Relaxed structures: Hg2GeSe4

In Hg2GeSe4, one Hg atom in 10 (site 2 of 2) was replaced by Li or Ga. All runs used one cell of 35 atoms, in which the atoms and the lattice relaxed.

Hg2GeSe4 (I-4), relaxed in r2SCAN:
{"group": "I-4", "cell": {"a": 5.76, "c": 11.48}, "sites": [["Ge", "2b", 0, 0, 0.5], ["Hg", "2a", 0, 0, 0], ["Hg", "2d", 0, 0.5, 0.75], ["Se", "8g", 0.1939, 0.7427, 0.3701]]}

Hg2GeSe4 (I-4), relaxed in PBEsol:
{"group": "I-4", "cell": {"a": 5.685, "c": 11.276}, "sites": [["Ge", "2b", 0, 0, 0.5], ["Hg", "2a", 0, 0, 0], ["Hg", "2d", 0, 0.5, 0.75], ["Se", "8g", 0.1903, 0.7348, 0.3664]]}

Hg2GeSe4 (I-4), relaxed in HSE06:
{"group": "I-4", "cell": {"a": 5.752, "c": 11.594}, "sites": [["Ge", "2b", 0, 0, 0.5], ["Hg", "2a", 0, 0, 0], ["Hg", "2d", 0, 0.5, 0.75], ["Se", "8g", 0.197, 0.7449, 0.3716]]}

Li substituting for Hg (site 2 of 2) in Hg2GeSe4 (I-4), 1 in 10, relaxed in r2SCAN:
{"group": "I-4", "cell": {"a": 12.834, "c": 11.408}, "sites": [["Ge", "2c", 0, 0.5, 0.25], ["Ge", "8g", 0.1013, 0.1983, 0.7517], ["Hg", "2d", 0, 0.5, 0.75], ["Hg", "8g", 0.0951, 0.1985, 0.2442], ["Hg", "8g", 0.0993, 0.7002, 0.4983], ["Li", "2a", 0, 0, 0], ["Se", "8g", 0.0296, 0.8641, 0.6202], ["Se", "8g", 0.0356, 0.3297, 0.8804], ["Se", "8g", 0.066, 0.37, 0.3792], ["Se", "8g", 0.0705, 0.8428, 0.1151], ["Se", "8g", 0.2292, 0.2651, 0.6199]]}

Li substituting for Hg (site 2 of 2) in Hg2GeSe4 (I-4), 1 in 10, relaxed in PBEsol:
{"group": "I-4", "cell": {"a": 12.673, "c": 11.169}, "sites": [["Ge", "2c", 0, 0.5, 0.25], ["Ge", "8g", 0.1012, 0.1983, 0.7521], ["Hg", "2d", 0, 0.5, 0.75], ["Hg", "8g", 0.0955, 0.1986, 0.2444], ["Hg", "8g", 0.0996, 0.7004, 0.4983], ["Li", "2a", 0, 0, 0], ["Se", "8g", 0.0297, 0.8684, 0.6166], ["Se", "8g", 0.0314, 0.3297, 0.8845], ["Se", "8g", 0.0696, 0.3696, 0.3831], ["Se", "8g", 0.0706, 0.8381, 0.1106], ["Se", "8g", 0.2289, 0.2693, 0.6158]]}

Li substituting for Hg (site 2 of 2) in Hg2GeSe4 (I-4), 1 in 10, relaxed in HSE06:
{"group": "I-4", "cell": {"a": 12.788, "c": 11.573}, "sites": [["Ge", "2c", 0, 0.5, 0.25], ["Ge", "8g", 0.1015, 0.1984, 0.7512], ["Hg", "2d", 0, 0.5, 0.75], ["Hg", "8g", 0.0952, 0.1979, 0.2447], ["Hg", "8g", 0.0997, 0.7001, 0.4986], ["Li", "2a", 0, 0, 0], ["Se", "8g", 0.03, 0.8627, 0.6214], ["Se", "8g", 0.0369, 0.3302, 0.8786], ["Se", "8g", 0.0643, 0.3691, 0.3776], ["Se", "8g", 0.07, 0.8434, 0.1174], ["Se", "8g", 0.2302, 0.2642, 0.6213]]}

Ga substituting for Hg (site 2 of 2) in Hg2GeSe4 (I-4), 1 in 10, relaxed in r2SCAN:
{"group": "I-4", "cell": {"a": 12.987, "c": 11.299}, "sites": [["Ga", "2a", 0, 0, 0], ["Ge", "2c", 0, 0.5, 0.25], ["Ge", "8g", 0.0941, 0.1988, 0.7549], ["Hg", "2d", 0, 0.5, 0.75], ["Hg", "8g", 0.0976, 0.6997, 0.5022], ["Hg", "8g", 0.1033, 0.2023, 0.2502], ["Se", "8g", 0.0313, 0.8654, 0.6202], ["Se", "8g", 0.0337, 0.3302, 0.8845], ["Se", "8g", 0.064, 0.8497, 0.1089], ["Se", "8g", 0.0658, 0.3714, 0.3799], ["Se", "8g", 0.2255, 0.2572, 0.6239]]}

Ga substituting for Hg (site 2 of 2) in Hg2GeSe4 (I-4), 1 in 10, relaxed in PBEsol:
{"group": "I-4", "cell": {"a": 12.783, "c": 11.156}, "sites": [["Ga", "2a", 0, 0, 0], ["Ge", "2c", 0, 0.5, 0.25], ["Ge", "8g", 0.0946, 0.1996, 0.7536], ["Hg", "2d", 0, 0.5, 0.75], ["Hg", "8g", 0.098, 0.6994, 0.5017], ["Hg", "8g", 0.1023, 0.2012, 0.2502], ["Se", "8g", 0.0298, 0.3306, 0.8877], ["Se", "8g", 0.0309, 0.869, 0.6155], ["Se", "8g", 0.0643, 0.845, 0.1069], ["Se", "8g", 0.0697, 0.371, 0.3833], ["Se", "8g", 0.2267, 0.2624, 0.6196]]}

Ga substituting for Hg (site 2 of 2) in Hg2GeSe4 (I-4), 1 in 10, relaxed in HSE06:
{"group": "I-4", "cell": {"a": 12.985, "c": 11.388}, "sites": [["Ga", "2a", 0, 0, 0], ["Ge", "2c", 0, 0.5, 0.25], ["Ge", "8g", 0.0942, 0.1989, 0.7553], ["Hg", "2d", 0, 0.5, 0.75], ["Hg", "8g", 0.0974, 0.7003, 0.5017], ["Hg", "8g", 0.1037, 0.2022, 0.2493], ["Se", "8g", 0.0321, 0.864, 0.6222], ["Se", "8g", 0.0356, 0.3313, 0.8834], ["Se", "8g", 0.0633, 0.8505, 0.1104], ["Se", "8g", 0.0639, 0.3701, 0.3783], ["Se", "8g", 0.2259, 0.2557, 0.6249]]}
